Relaxed structures: BaZn2Bi2

A uniaxial stress strained BaZn2Bi2 along [110]. Positive strain is tensile. Indices refer to the conventional cell of the ordered crystal (I4/mmm). The atoms and the rest of the lattice relaxed, so that the only stress is the imposed one.

BaZn2Bi2 (I4/mmm), relaxed in PBEsol (VASP):
{"group": "I4/mmm", "cell": {"a": 5.005, "c": 10.921}, "sites": [["Ba", "2a", 0, 0, 0], ["Bi", "4d", 0, 0.5, 0.25], ["Zn", "4e", 0, 0, 0.3893]]}

BaZn2Bi2 (I4/mmm), relaxed in BEEF-vdW (VASP):
{"group": "I4/mmm", "cell": {"a": 5.166, "c": 11.281}, "sites": [["Ba", "2a", 0, 0, 0], ["Bi", "4d", 0, 0.5, 0.25], ["Zn", "4e", 0, 0, 0.3902]]}

BaZn2Bi2 (I4/mmm), +0.5% uniaxial strain along [110], relaxed in r2SCAN (VASP) (doubtful: the k-mesh, or the interpolation on it, may be too coarse):
{"group": "Fmmm", "cell": {"a": 7.141, "b": 7.21, "c": 11.022}, "sites": [["Ba", "4a", 0, 0, 0], ["Bi", "8f", 0.25, 0.25, 0.25], ["Zn", "8i", 0, 0, 0.3895]]}

BaZn2Bi2 (I4/mmm), +0.5% uniaxial strain along [110], relaxed in PBEsol (VASP) (doubtful: the k-mesh, or the interpolation on it, may be too coarse):
{"group": "Fmmm", "cell": {"a": 7.048, "b": 7.114, "c": 10.917}, "sites": [["Ba", "4a", 0, 0, 0], ["Bi", "8f", 0.25, 0.25, 0.25], ["Zn", "8i", 0, 0, 0.3893]]}

BaZn2Bi2 (I4/mmm), +0.5% uniaxial strain along [110], relaxed in BEEF-vdW (VASP) (doubtful: the k-mesh, or the interpolation on it, may be too coarse):
{"group": "Fmmm", "cell": {"a": 7.279, "b": 7.342, "c": 11.276}, "sites": [["Ba", "4a", 0, 0, 0], ["Bi", "8f", 0.25, 0.25, 0.25], ["Zn", "8i", 0, 0, 0.3901]]}

BaZn2Bi2 (I4/mmm), +1% uniaxial strain along [110], relaxed in r2SCAN (VASP) (doubtful: the k-mesh, or the interpolation on it, may be too coarse):
{"group": "Fmmm", "cell": {"a": 7.107, "b": 7.246, "c": 11.019}, "sites": [["Ba", "4a", 0, 0, 0], ["Bi", "8f", 0.25, 0.25, 0.25], ["Zn", "8i", 0, 0, 0.3894]]}

BaZn2Bi2 (I4/mmm), +1% uniaxial strain along [110], relaxed in PBEsol (VASP) (doubtful: the k-mesh, or the interpolation on it, may be too coarse):
{"group": "Fmmm", "cell": {"a": 7.019, "b": 7.149, "c": 10.912}, "sites": [["Ba", "4a", 0, 0, 0], ["Bi", "8f", 0.25, 0.25, 0.25], ["Zn", "8i", 0, 0, 0.3892]]}

BaZn2Bi2 (I4/mmm), +1% uniaxial strain along [110], relaxed in BEEF-vdW (VASP) (doubtful: the k-mesh, or the interpolation on it, may be too coarse):
{"group": "Fmmm", "cell": {"a": 7.25, "b": 7.379, "c": 11.27}, "sites": [["Ba", "4a", 0, 0, 0], ["Bi", "8f", 0.25, 0.25, 0.25], ["Zn", "8i", 0, 0, 0.3901]]}

BaZn2Bi2 (I4/mmm), +1.5% uniaxial strain along [110], relaxed in r2SCAN (VASP) (doubtful: the k-mesh, or the interpolation on it, may be too coarse):
{"group": "Fmmm", "cell": {"a": 7.075, "b": 7.282, "c": 11.015}, "sites": [["Ba", "4a", 0, 0, 0], ["Bi", "8f", 0.25, 0.25, 0.25], ["Zn", "8i", 0, 0, 0.3893]]}

BaZn2Bi2 (I4/mmm), +1.5% uniaxial strain along [110], relaxed in PBEsol (VASP) (doubtful: the k-mesh, or the interpolation on it, may be too coarse):
{"group": "Fmmm", "cell": {"a": 6.992, "b": 7.185, "c": 10.904}, "sites": [["Ba", "4a", 0, 0, 0], ["Bi", "8f", 0.25, 0.25, 0.25], ["Zn", "8i", 0, 0, 0.3891]]}

BaZn2Bi2 (I4/mmm), +1.5% uniaxial strain along [110], relaxed in BEEF-vdW (VASP) (doubtful: the k-mesh, or the interpolation on it, may be too coarse):
{"group": "Fmmm", "cell": {"a": 7.222, "b": 7.415, "c": 11.263}, "sites": [["Ba", "4a", 0, 0, 0], ["Bi", "8f", 0.25, 0.25, 0.25], ["Zn", "8i", 0, 0, 0.39]]}

BaZn2Bi2 (I4/mmm), +1.5% uniaxial strain along [110], other dimensions held, relaxed in r2SCAN (VASP):
{"group": "Fmmm", "cell": {"a": 7.174, "b": 7.282, "c": 11.021}, "sites": [["Ba", "4a", 0, 0, 0], ["Bi", "8f", 0.25, 0.25, 0.25], ["Zn", "8i", 0, 0, 0.3892]]}

BaZn2Bi2 (I4/mmm), +1.5% uniaxial strain along [110], other dimensions held, relaxed in PBEsol (VASP):
{"group": "Fmmm", "cell": {"a": 7.079, "b": 7.185, "c": 10.921}, "sites": [["Ba", "4a", 0, 0, 0], ["Bi", "8f", 0.25, 0.25, 0.25], ["Zn", "8i", 0, 0, 0.3889]]}

BaZn2Bi2 (I4/mmm), +1.5% uniaxial strain along [110], other dimensions held, relaxed in BEEF-vdW (VASP):
{"group": "Fmmm", "cell": {"a": 7.306, "b": 7.415, "c": 11.281}, "sites": [["Ba", "4a", 0, 0, 0], ["Bi", "8f", 0.25, 0.25, 0.25], ["Zn", "8i", 0, 0, 0.3899]]}
